Relaxed structures: LaYAuSi3

One point defect at a time was put into LaYAuSi3: Y vacancy; Si-on-Au antisite; Si interstitial. The perfect cell has 24 atoms. Its lattice was held, and the atoms relaxed.

A neutral Y vacancy in LaYAuSi3 (Fmmm), 24-atom cell, relaxed in r2SCAN:
{"group": "C222", "cell": {"a": 8.661, "b": 14.302, "c": 8.211}, "sites": [["Au", "8l", 0.2446, 0.0809, 0.2483], ["La", "8l", 0.0049, 0.2523, 0.7485], ["Si", "8l", 0.2463, 0.0852, 0.7484], ["Si", "8l", 0.2488, 0.167, 0.9948], ["Si", "8l", 0.2497, 0.3331, 0.5021], ["Y", "2a", 0, 0, 0], ["Y", "2b", 0, 0.5, 0], ["Y", "2d", 0, 0, 0.5]]}

A neutral Y vacancy in LaYAuSi3 (Fmmm), 24-atom cell, relaxed in PBEsol:
{"group": "C222", "cell": {"a": 8.47, "b": 14.246, "c": 8.178}, "sites": [["Au", "8l", 0.2466, 0.0806, 0.249], ["La", "8l", 0.0048, 0.2512, 0.7493], ["Si", "8l", 0.2487, 0.0853, 0.7485], ["Si", "8l", 0.2489, 0.167, 0.9956], ["Si", "8l", 0.2492, 0.3331, 0.5018], ["Y", "2a", 0, 0, 0], ["Y", "2b", 0, 0.5, 0], ["Y", "2d", 0, 0, 0.5]]}

A neutral Si-on-Au antisite in LaYAuSi3 (Fmmm), 24-atom cell, relaxed in r2SCAN:
24
Lattice="8.2112 0 0 0 4.3304 -7.151 0 4.3304 7.151" pbc="T T T"
Si 2.026 4.33 -5.95
Si 6.185 4.33 -5.95
Si 0 4.33 -4.783
Au 4.106 4.33 -4.721
Au 0 4.33 -2.427
Si 4.106 4.33 -2.359
Si 2.076 4.33 -1.204
Si 6.135 4.33 -1.204
La 0 2.1 -0.011
La 4.106 2.179 -0.031
La 4.106 6.482 -0.031
La 0 6.561 -0.011
Si 2.085 4.33 1.186
Si 6.126 4.33 1.186
Au 0 4.33 2.391
Si 4.106 4.33 2.401
Y 2.113 2.243 3.605
Y 6.098 2.243 3.605
Y 2.113 6.418 3.605
Y 6.098 6.418 3.605
Si 4.106 4.33 4.742
Si 0 4.33 4.775
Si 2.047 4.33 5.942
Si 6.165 4.33 5.942

A neutral Si-on-Au antisite in LaYAuSi3 (Fmmm), 24-atom cell, relaxed in PBEsol:
24
Lattice="8.178 0 0 0 4.2352 -7.1229 0 4.2352 7.1229" pbc="T T T"
Si 2.022 4.235 -5.926
Si 6.155 4.235 -5.926
Si 0 4.235 -4.764
Au 4.089 4.235 -4.705
Au 0 4.235 -2.418
Si 4.089 4.235 -2.35
Si 2.063 4.235 -1.198
Si 6.115 4.235 -1.198
La 0 2.057 -0.01
La 4.089 2.133 -0.035
La 4.089 6.337 -0.035
La 0 6.414 -0.01
Si 2.072 4.235 1.181
Si 6.106 4.235 1.181
Au 0 4.235 2.383
Si 4.089 4.235 2.388
Y 2.103 2.186 3.592
Y 6.075 2.186 3.592
Y 2.103 6.284 3.592
Y 6.075 6.284 3.592
Si 4.089 4.235 4.725
Si 0 4.235 4.754
Si 2.039 4.235 5.92
Si 6.139 4.235 5.92

A neutral Si interstitial in LaYAuSi3 (Fmmm), 24-atom cell, relaxed in r2SCAN:
25
Lattice="8.2112 0 0 0 4.3304 -7.151 0 4.3304 7.151" pbc="T T T"
Si 1.977 4.377 -6
Si 6.198 4.377 -6
Au 4.088 4.381 -4.766
Si 8.193 4.382 -4.751
Y 2.218 2.296 -3.612
Y 5.958 2.296 -3.612
Y 2.212 6.46 -3.608
Y 5.963 6.46 -3.608
Au 8.193 4.37 -2.363
Si 4.088 4.377 -2.312
Si 2.073 4.382 -1.116
Si 6.102 4.382 -1.116
La 4.088 2.299 0.03
La 4.088 6.459 0.03
La 8.193 2.266 0.245
La 8.193 6.492 0.242
Si 2.084 4.378 1.292
Si 6.091 4.378 1.292
Si 4.088 4.378 2.452
Au 8.193 4.382 2.614
Si 8.193 3.189 4.785
Au 4.088 4.376 4.847
Si 8.193 5.586 4.781
Si 1.886 4.382 5.891
Si 6.289 4.382 5.891

A neutral Si interstitial in LaYAuSi3 (Fmmm), 24-atom cell, relaxed in PBEsol:
25
Lattice="8.178 0 0 0 4.2352 -7.1229 0 4.2352 7.1229" pbc="T T T"
Si 1.973 4.276 -5.972
Si 6.169 4.276 -5.972
Au 4.071 4.288 -4.751
Si 8.16 4.291 -4.722
Y 2.219 2.236 -3.611
Y 5.923 2.236 -3.611
Y 2.199 6.32 -3.596
Y 5.943 6.32 -3.596
Au 8.16 4.246 -2.347
Si 4.071 4.274 -2.308
Si 2.064 4.291 -1.111
Si 6.078 4.291 -1.111
La 4.071 2.243 0.032
La 4.071 6.319 0.034
La 8.16 6.352 0.238
La 8.16 2.208 0.251
Si 2.067 4.277 1.287
Si 6.075 4.277 1.287
Si 4.071 4.275 2.441
Au 8.16 4.292 2.622
Si 8.16 3.086 4.765
Au 4.071 4.274 4.831
Si 8.16 5.541 4.753
Si 1.874 4.295 5.864
Si 6.268 4.295 5.864
